Relaxed structures: Cd5HgSe6

A uniaxial stress strained Cd5HgSe6 along [100]. Positive strain is tensile. Indices refer to the conventional cell of the ordered crystal (Cm). On the hexagonal axes of the simpler crystal in which Cd and Hg aren't told apart, [100] is of the type <10-12>. The atoms and the rest of the lattice relaxed, so that the only stress is the imposed one.

Cd5HgSe6 (Cm), relaxed in PBEsol (VASP):
{"group": "Cm", "cell": {"a": 15.942, "b": 4.317, "c": 10.267, "beta": 105.42}, "sites": [["Cd", "2a", 0.056, 0, 0.6114], ["Cd", "2a", 0.1113, 0, 0.2224], ["Cd", "2a", 0.2224, 0.5, 0.9442], ["Cd", "2a", 0.2771, 0.5, 0.5563], ["Cd", "2a", 0.4445, 0, 0.8881], ["Hg", "2a", 0.3892, 0, 0.2776], ["Se", "2a", 0.015, 0.5, 0.1515], ["Se", "2a", 0.0697, 0.5, 0.7633], ["Se", "2a", 0.1807, 0, 0.4859], ["Se", "2a", 0.2355, 0, 0.0956], ["Se", "2a", 0.3476, 0.5, 0.8196], ["Se", "2a", 0.4029, 0.5, 0.4324]]}

Cd5HgSe6 (Cm), -2.4% uniaxial strain along [100], relaxed in PBEsol (VASP):
{"group": "Cm", "cell": {"a": 15.559, "b": 4.35, "c": 10.371, "beta": 105.45}, "sites": [["Cd", "2a", 0.0556, 0, 0.6127], ["Cd", "2a", 0.1117, 0, 0.2245], ["Cd", "2a", 0.2221, 0.5, 0.9455], ["Cd", "2a", 0.2772, 0.5, 0.5584], ["Cd", "2a", 0.4447, 0, 0.8902], ["Hg", "2a", 0.3892, 0, 0.2791], ["Se", "2a", 0.0158, 0.5, 0.1511], ["Se", "2a", 0.069, 0.5, 0.7603], ["Se", "2a", 0.1812, 0, 0.4854], ["Se", "2a", 0.2349, 0, 0.0926], ["Se", "2a", 0.3483, 0.5, 0.8191], ["Se", "2a", 0.402, 0.5, 0.4293]]}

Cd5HgSe6 (Cm), -1.2% uniaxial strain along [100], relaxed in PBEsol (VASP):
{"group": "Cm", "cell": {"a": 15.751, "b": 4.333, "c": 10.32, "beta": 105.42}, "sites": [["Cd", "2a", 0.0559, 0, 0.6122], ["Cd", "2a", 0.1114, 0, 0.2234], ["Cd", "2a", 0.2223, 0.5, 0.9449], ["Cd", "2a", 0.2771, 0.5, 0.5572], ["Cd", "2a", 0.4445, 0, 0.8891], ["Hg", "2a", 0.3892, 0, 0.2784], ["Se", "2a", 0.0153, 0.5, 0.1511], ["Se", "2a", 0.0695, 0.5, 0.7619], ["Se", "2a", 0.1809, 0, 0.4855], ["Se", "2a", 0.2352, 0, 0.0942], ["Se", "2a", 0.3479, 0.5, 0.8192], ["Se", "2a", 0.4026, 0.5, 0.431]]}

Cd5HgSe6 (Cm), +1.2% uniaxial strain along [100], relaxed in PBEsol (VASP):
{"group": "Cm", "cell": {"a": 16.133, "b": 4.303, "c": 10.211, "beta": 105.43}, "sites": [["Cd", "2a", 0.056, 0, 0.6107], ["Cd", "2a", 0.1112, 0, 0.2215], ["Cd", "2a", 0.2224, 0.5, 0.9434], ["Cd", "2a", 0.2771, 0.5, 0.5553], ["Cd", "2a", 0.4444, 0, 0.8871], ["Hg", "2a", 0.3892, 0, 0.2767], ["Se", "2a", 0.0147, 0.5, 0.1519], ["Se", "2a", 0.0699, 0.5, 0.7646], ["Se", "2a", 0.1805, 0, 0.4863], ["Se", "2a", 0.2358, 0, 0.0969], ["Se", "2a", 0.3474, 0.5, 0.82], ["Se", "2a", 0.4031, 0.5, 0.4337]]}

Cd5HgSe6 (Cm), +2.4% uniaxial strain along [100], relaxed in PBEsol (VASP):
{"group": "Cm", "cell": {"a": 16.325, "b": 4.29, "c": 10.153, "beta": 105.46}, "sites": [["Cd", "2a", 0.0559, 0, 0.6097], ["Cd", "2a", 0.1113, 0, 0.2207], ["Cd", "2a", 0.2223, 0.5, 0.9424], ["Cd", "2a", 0.2772, 0.5, 0.5545], ["Cd", "2a", 0.4444, 0, 0.8864], ["Hg", "2a", 0.3891, 0, 0.2757], ["Se", "2a", 0.0146, 0.5, 0.1526], ["Se", "2a", 0.07, 0.5, 0.7657], ["Se", "2a", 0.1804, 0, 0.487], ["Se", "2a", 0.2359, 0, 0.098], ["Se", "2a", 0.3473, 0.5, 0.8207], ["Se", "2a", 0.4033, 0.5, 0.4348]]}

Cd5HgSe6 (Cm), +2.4% uniaxial strain along [100], other dimensions held, relaxed in PBEsol (VASP):
{"group": "Cm", "cell": {"a": 16.324, "b": 4.317, "c": 10.284, "beta": 105.77}, "sites": [["Cd", "2a", 0.0562, 0, 0.6103], ["Cd", "2a", 0.1115, 0, 0.2212], ["Cd", "2a", 0.2226, 0.5, 0.943], ["Cd", "2a", 0.2774, 0.5, 0.555], ["Cd", "2a", 0.4446, 0, 0.887], ["Hg", "2a", 0.3894, 0, 0.2764], ["Se", "2a", 0.0144, 0.5, 0.1522], ["Se", "2a", 0.0697, 0.5, 0.7651], ["Se", "2a", 0.1802, 0, 0.4865], ["Se", "2a", 0.2357, 0, 0.0973], ["Se", "2a", 0.3471, 0.5, 0.8202], ["Se", "2a", 0.403, 0.5, 0.4341]]}
